Relaxed structures: Cs6Fe2O5

In Cs6Fe2O5, one Fe atom in 4 (site 1 of 2) was replaced by Al, Cr or Sb. All runs used one cell of 26 atoms, in which the atoms and the lattice relaxed.

Cs6Fe2O5 (Cm), spin-polarized, relaxed in PBEsol:
{"group": "Cm", "cell": {"a": 7.361, "b": 12.088, "c": 7.229, "beta": 96.05}, "sites": [["Cs", "2a", 0.1451, 0.5, 0.31], ["Cs", "2a", 0.3558, 0, 0.6882], ["Cs", "4b", 0.0001, 0.2099, 0.4999], ["Cs", "4b", 0.5, 0.2583, 0.9999], ["Fe", "2a", 0.1935, 0, 0.1837], ["Fe", "2a", 0.3062, 0.5, 0.8169], ["O", "2a", 0.4981, 0.5, 0.0023], ["O", "4b", 0.2057, 0.3704, 0.7272], ["O", "4b", 0.2949, 0.1296, 0.2724]]}

Al substituting for Fe (site 1 of 2) in Cs6Fe2O5 (Cm), 1 in 4, spin-polarized, relaxed in PBEsol:
26
Lattice="-7.4063 0 0.1826 2.8634 -6.0459 7.1313 2.8634 6.0459 7.1313" pbc="T T T"
Al -6.213 0 1.515
O -5.41 -1.495 1.969
O -5.41 1.495 1.969
Cs -2.909 0 2.476
Cs -0.463 -2.573 3.627
Cs -0.463 2.573 3.627
Cs -5.388 0 5.078
O -2.789 -1.564 5.293
O -2.789 1.564 5.293
Fe -2.208 0 6.038
Cs -0.824 -2.925 7.221
Cs -0.824 2.925 7.221
Cs -4.529 -3.075 7.289
Cs -4.529 3.075 7.289
O -1.228 0 7.599
Fe 0.329 0 8.589
O 1.082 -1.573 9.117
O 1.082 1.573 9.117
Cs 3.62 0 9.35
Cs -1.289 -2.543 10.794
Cs -1.289 2.543 10.794
Cs 1.281 0 12.172
O 3.853 -1.575 12.359
O 3.853 1.575 12.359
Fe 4.61 0 12.889
O -1.235 0 14.151

Cr substituting for Fe (site 1 of 2) in Cs6Fe2O5 (Cm), 1 in 4, spin-polarized, relaxed in PBEsol:
26
Lattice="-7.3955 0 0.111 2.9305 -6.0191 7.1771 2.9305 6.0191 7.1771" pbc="T T T"
O -7.292 0 0.126
Cr -6.09 0 1.403
O -5.436 -1.474 2.08
O -5.436 1.474 2.08
Cs -2.713 0 2.275
Cs -0.388 -2.55 3.616
Cs -0.388 2.55 3.616
Cs -5.259 0 4.936
O -2.689 -1.565 5.263
O -2.689 1.565 5.263
Fe -2.103 0 6
Cs 2.886 -3.035 7.128
Cs 2.886 3.035 7.128
Cs -0.798 -2.934 7.221
Cs -0.798 2.934 7.221
O -1.12 0 7.565
Fe 0.436 0 8.564
O 1.185 -1.574 9.1
O 1.185 1.574 9.1
Cs 3.726 0 9.388
Cs -1.125 -2.503 10.823
Cs -1.125 2.503 10.823
Cs 1.4 0 12.212
O 3.97 -1.594 12.435
O 3.97 1.594 12.435
Fe 4.625 0 13.016
